Orthorhombic Mg3Cd2Zn3Se8 from first principles

The starting structure is that of CdZn3Se4 (P-43m), with half of the Zn replaced by Mg in one ordered arrangement.

How was it computed?
The geometry is from r2SCAN (VASP, 450 eV cutoff) under symmetry constraints. Single-point runs followed with the hybrid PBE0@PBE (GPAW). Values from PBEsol (VASP) follow a separate relaxation.

Computing times, on virtual CPUs of a shared server
Method | k-points | One run
r2SCAN (VASP) | 5×5×2 | not given
r2SCAN (GPAW) | 5×5×2 | 25 min on 8 CPUs
PBEsol (VASP) | 5×5×2 | not given
GLLB-SC (GPAW) | 5×5×2 | 73 s on 6 CPUs
PBE0@PBE (GPAW) | 3×3×1 | 2.6 min on 4 CPUs
One run is the wall time to compute the 16-atom cell from scratch, at fixed geometry with those k-points, plus any analysis of its bands, orbitals and charges, which differs between methods.

What does the calculation predict?
Property | Method and value
Band gap (eV) | r2SCAN gives 2.06, PBE0@PBE gives 3.11, PBEsol gives 1.42
Formation energy (eV/atom) | r2SCAN gives −1.045, PBEsol gives −0.834
Volume per atom (Å³) | r2SCAN gives 25.46, PBEsol gives 25.16
Harmonic-mean electron mass (m_e) | r2SCAN gives 0.158, PBEsol gives 0.122
Harmonic-mean hole mass (m_e) | r2SCAN gives 0.40, PBEsol gives 0.32

In r2SCAN the gap is direct; the valence edge is mainly Se p; the conduction edge is mainly Se s and Zn s.

What is known of its stability?
At 0 K, the machine-learned potential PET-OMat-S finds no imaginary vibration in a supercell of 64 atoms.

Where are the atoms?
data_Mg3Cd2Zn3Se8
_symmetry_space_group_name_H-M 'Cmm2'
_symmetry_Int_Tables_number 35
_cell_length_a 8.305
_cell_length_b 8.307
_cell_length_c 11.809
_cell_angle_alpha 90
_cell_angle_beta 90
_cell_angle_gamma 90
loop_
_atom_site_label
_atom_site_fract_x
_atom_site_fract_y
_atom_site_fract_z
Mg1 0.25 0.25 0.7536
Mg2 0 0.5 0.4934
Zn1 0 0.5 0.0075
Zn2 0.25 0.25 0.2465
Se1 0 0.2562 0.6267
Se2 0.264 0 0.8802
Se3 0 0.2615 0.132
Se4 0.2545 0 0.3609
Cd1 0 0 0.0049
Cd2 0 0 0.4943